Crystal record: NbSi7C4Ge4 (P3m1)

NbSi7C4Ge4 was modelled from SnSi7C4Ge4 (P3m1; itself made from SiC by substitution) by replacing Sn by Nb.

How was it computed?
We optimised the atoms and lattice with plane-wave rev-vdW-DF2 in VASP, keeping the symmetry.

Computing times, on virtual CPUs of a shared server
Method | k-points | One run
rev-vdW-DF2 (VASP) | 12×12×1 | 3.3 min on 8 CPUs
LAK (VASP) | 12×12×1 | 22 min on 2 CPUs
One run is the wall time to compute the 16-atom cell from scratch, at fixed geometry with those k-points, plus any analysis of its bands, orbitals and charges, which differs between methods.

A machine-learned potential finds that this structure, once disturbed, distorts and gains at least 139 meV per atom. The density of states is a broadened average over interpolated bands, and can be 20% or more from the value at the Fermi level itself. The formation energy's elemental references include diamond-cubic C.

Where are the atoms?
The crystal is trigonal (P3m1). Its primitive cell in extended XYZ format, in Å:
16
Lattice="3.0355 0 0 -1.5177 2.6288 0 0 0 29.8916" pbc="T T T"
C 1.518 0.876 26.408
C 0 0 18.379
C 0 1.753 28.943
C 0 0 1.588
Si 0 1.753 27.032
Si 0 1.753 19.031
Si 0 0 29.567
Si 1.518 0.876 24.488
Si 1.518 0.876 11.318
Si 0 0 16.48
Si 1.518 0.876 2.217
Ge 0 1.753 9.355
Ge 1.518 0.876 4.636
Ge 0 1.753 21.552
Ge 1.518 0.876 13.882
Nb 0 1.753 6.736

What is known of its stability?
In rev-vdW-DF2 it is unstable against its elements.

What does the calculation predict?
Method | Formation energy (eV/atom) | Volume per atom (Å³) | Density of states within 0.4 eV of E_F (states/eV per atom)
rev-vdW-DF2 | 0.156 | 14.91 | 0.30

It has no band gap in rev-vdW-DF2. The tight-binding model GFN1-xTB has no result, as it failed a test of convergence.